Crystal record: Sc6Fe2Sn (Immm)

The starting structure is that of Dy6Ni2Sn (Immm), with Ni replaced by Fe, and Dy replaced by Sc.

Method
VASP relaxed the atoms and the lattice in PBE, with PBE PAW potentials (Sc_sv, Fe_pv, Sn_d), a 520 eV cutoff, Gaussian smearing of 0.1 eV and 4×4×4 k-points along the computed cell's own vectors. The spins are collinear and spin–orbit coupling is left out, so no moment has an orbital part. An atom's moment is the part within a sphere round it, so the atoms' moments needn't add up to the cell's. In a test, a search of spin orders like the one below ended with antiparallel spins for three in four known antiferromagnets, and with parallel ones for seven in eight ferromagnets.

Computing times, on virtual CPUs of a shared Intel Xeon server
Method | k-points | Work | Runs | Total CPU time
PBE (VASP) | 4×4×4 | 1 cell of 18 atoms, relaxed | 3 | 4.4 h
A total includes any relaxation, mostly from another method's geometry, and further runs for band edges, spin states, other properties or references, whose cells and meshes can differ.

The PBE formation energy is against the pure elements, each relaxed by the same method, and has no fitted corrections. In a test on known compounds, such values lay typically 0.05 eV per atom from measured enthalpies, and over 0.18 in one case of ten. It doesn't show whether the crystal is stable against other compounds.

Structure
The crystal is orthorhombic (Immm). Its 18-atom cell in JSON:
{"lattice_angstrom": [[-4.4491, 4.4347, 4.6787], [4.4491, -4.4347, 4.6787], [4.4491, 4.4347, -4.6787]], "species": ["Sc", "Sc", "Sc", "Sc", "Sc", "Sc", "Sc", "Sc", "Sc", "Sc", "Sc", "Sc", "Fe", "Fe", "Fe", "Fe", "Sn", "Sn"], "fractional": [[0.0121, 0.7348, 0.2773], [0.9879, 0.2652, 0.7227], [0.5425, 0.2652, 0.2773], [0.4575, 0.7348, 0.7227], [0.6865, 0.8891, 0.2026], [0.3135, 0.5161, 0.2026], [0.3135, 0.1109, 0.7974], [0.6865, 0.4839, 0.7974], [0.1913, 0.2142, 0.4055], [0.8087, 0.2142, 0.0229], [0.1913, 0.7858, 0.9771], [0.8087, 0.7858, 0.5945], [0.6229, 0.5, 0.1229], [0.3771, 0.5, 0.8771], [0.8862, 0.8862, 0.0], [0.1138, 0.1138, 0.0], [0.0, 0.5, 0.5], [0.5, 0.0, 0.5]]}

Spin moments in μB, in the same order of atoms:
PBE: −0.02 −0.02 −0.02 −0.02 −0.02 −0.02 −0.02 −0.02 −0.04 −0.04 −0.04 −0.04 0.07 0.07 0.45 0.45 0.00 0.00

Results
Property | Method and value
Net spin moment of the 18-atom cell | PBE gives 0.61 μB
Formation energy | PBE gives −0.301 eV/atom
Volume | PBE gives 20.51 Å³ per atom

In PBE the state given has parallel spins, and no gap or one of under 0.1 eV. Its spins started with sizes of 3 μB on Fe. The crystal was first relaxed from a start with parallel spins, and one other pattern of signs was then tried at that geometry. The first state is the one given. The other had no atom with a moment of 0.1 μB or more, with a net moment of 0.00 μB for this cell, and lay within 1 meV per atom of Fe of it, above or below. So small a difference leaves the true order open. The relaxation kept the symmetry of the atoms and their starting spins. Any distortions of under 0.02 Å were then averaged out.